Relaxed structures: W3MoSe7Te

One point defect at a time was put into W3MoSe7Te: Mo-on-Se antisite (site 5 of 7); Se vacancy (site 6 of 7); Te interstitial. The perfect cell has 36 atoms. Its lattice was held, and the atoms relaxed.

A neutral Mo-on-Se antisite (site 5 of 7) in W3MoSe7Te (P3m1), 36-atom cell, spin-polarized, relaxed in rev-vdW-DF2 (VASP):
{"group": "P31m", "cell": {"a": 5.769, "c": 26.41}, "sites": [["Mo", "1a", 0, 0, 0.1274], ["Mo", "1a", 0, 0, 0.2947], ["Mo", "2b", "1/3", "2/3", 0.1285], ["Se", "1a", 0, 0, 0.433], ["Se", "1a", 0, 0, 0.8157], ["Se", "1a", 0, 0, 0.9428], ["Se", "2b", "1/3", "2/3", 0.3032], ["Se", "2b", "1/3", "2/3", 0.4285], ["Se", "2b", "1/3", "2/3", 0.8157], ["Se", "2b", "1/3", "2/3", 0.9428], ["Se", "3c", 0, 0.6651, 0.0649], ["Se", "3c", 0, 0.6668, 0.6934], ["Se", "3c", 0, 0.6707, 0.1916], ["Te", "3c", 0, 0.6663, 0.5576], ["W", "1a", 0, 0, 0.6302], ["W", "2b", "1/3", "2/3", 0.6303], ["W", "3c", 0, 0.6667, 0.8793], ["W", "3c", 0, 0.6859, 0.3661]]}

A neutral Se vacancy (site 6 of 7) in W3MoSe7Te (P3m1), 36-atom cell, relaxed in rev-vdW-DF2 (VASP):
{"group": "P31m", "cell": {"a": 5.769, "c": 26.41}, "sites": [["Mo", "3c", 0, 0.3346, 0.1245], ["Se", "1a", 0, 0, 0.0634], ["Se", "1a", 0, 0, 0.6942], ["Se", "2b", "1/3", "2/3", 0.0612], ["Se", "2b", "1/3", "2/3", 0.1879], ["Se", "2b", "1/3", "2/3", 0.6942], ["Se", "3c", 0, 0.3329, 0.306], ["Se", "3c", 0, 0.3331, 0.9411], ["Se", "3c", 0, 0.3334, 0.8141], ["Se", "3c", 0, 0.3334, 0.433], ["Te", "1a", 0, 0, 0.5585], ["Te", "2b", "1/3", "2/3", 0.5585], ["W", "1a", 0, 0, 0.3696], ["W", "1a", 0, 0, 0.8776], ["W", "2b", "1/3", "2/3", 0.3695], ["W", "2b", "1/3", "2/3", 0.8777], ["W", "3c", 0, 0.3333, 0.6312]]}

A neutral Te interstitial in W3MoSe7Te (P3m1), 36-atom cell, relaxed in rev-vdW-DF2 (VASP) (doubtful: the cells may differ in a second way, such as a distortion that only some of them made, so their differences needn't come from the stated change):
37
Lattice="4.9964 -2.8847 0 0 -5.7694 0 0 0 -26.4101" pbc="T T T"
Se 1.282 -5.023 -25.041
Se 4.614 -5.02 -25.04
Se 2.951 -2.139 -25.04
W 4.616 -6.942 -23.379
W 2.946 -4.062 -23.377
W 1.288 -1.176 -23.379
Se 1.275 -5.027 -21.722
Se 4.618 -5.01 -21.724
Se 2.961 -2.14 -21.724
Se 2.99 -5.958 -19.077
Se 1.326 -3.076 -19.077
Se 4.649 -3.079 -18.779
W 4.66 -6.632 -17.325
W 2.73 -4.187 -17.316
W 1.577 -1.293 -17.325
Te 4.643 -3.083 -15.863
Te 2.995 -5.968 -15.257
Te 1.32 -3.067 -15.257
Te 0.047 -5.736 -13.234
Se 4.529 -5.098 -10.814
Se 2.84 -2.174 -10.814
Se 1.212 -5.063 -10.714
W 4.489 -6.985 -9.116
W 2.904 -4.087 -9.126
W 1.186 -1.264 -9.116
Se 1.202 -5.069 -7.485
Se 4.523 -5.077 -7.445
Se 2.856 -2.189 -7.445
Se 4.574 -6.971 -4.694
Se 2.906 -4.085 -4.693
Se 1.241 -1.198 -4.694
Mo 1.243 -5.046 -3.043
Mo 4.574 -5.046 -3.045
Mo 2.909 -2.16 -3.045
Se 4.575 -6.967 -1.394
Se 2.911 -4.083 -1.394
Se 1.245 -1.199 -1.394
